Computed properties of Ni4TiSiO8 (F-43m)

This crystal was built from Ni4TiGeO8 (F-43m) by replacing Ge by Si.

How was it computed?
The DFT code relaxed the cell in PBEsol, with the DFT code's soft PAW datasets, plane waves to 420 eV, Gaussian smearing of 0.1 eV. A copy was also relaxed with the machine-learned potential MACE-MPA-0 and r2SCAN.

Computing times, on virtual CPUs of a shared Intel Xeon (Granite Rapids) server
Method | k-points | One run
PBEsol | 7×7×7 | 1.7 min on 2 CPUs
r2SCAN | 7×7×7 | 2.5 min on 2 CPUs
MACE-MPA-0 | n/a | under 1 s on 1 CPU
One run is the wall time to compute the 14-atom cell from scratch, at fixed geometry with those k-points, plus any analysis of its bands, orbitals and charges, which differs between methods.

Bulk Ni4TiSiO8 was computed with parallel spins. At its relaxed geometry under PBEsol, the lower of two antiparallel starts ends within 15 meV per magnetic atom, so the true order is left open.

Where are the atoms?
data_Ni4TiSiO8
_symmetry_space_group_name_H-M 'F-43m'
_symmetry_Int_Tables_number 216
_cell_length_a 8.147
_cell_length_b 8.147
_cell_length_c 8.147
_cell_angle_alpha 90
_cell_angle_beta 90
_cell_angle_gamma 90
loop_
_atom_site_label
_atom_site_fract_x
_atom_site_fract_y
_atom_site_fract_z
O1 0.1298 0.1298 0.1298
O2 0.1314 0.1314 0.6314
Ti1 0 0 0
Ni1 0.1248 0.1248 0.3752
Si1 0.25 0.25 0.75

Ti has 4 O at 1.83 Å; Si has 4 O at 1.67 Å; Ni has 6 O at 2.00 to 2.09 Å.

What is known of its stability?
At 0 K, PBEsol finds no imaginary vibration at the zone centre.

What does the calculation predict?
Property | PBEsol | MACE-MPA-0 | r2SCAN
Band gap (eV) | 0.77 | n/a | 2.28
Formation energy (eV/atom) | −1.610 | n/a | −2.022
Spin moment per atom (μB) | 0.57 | n/a | 0.57
Volume per atom (Å³) | 9.66 | 10.13 | 9.79
Bulk modulus (GPa) | 208 | 174 | n/a

In PBEsol the valence edge is mainly O p and Ni d; the conduction edge is mainly Ni d.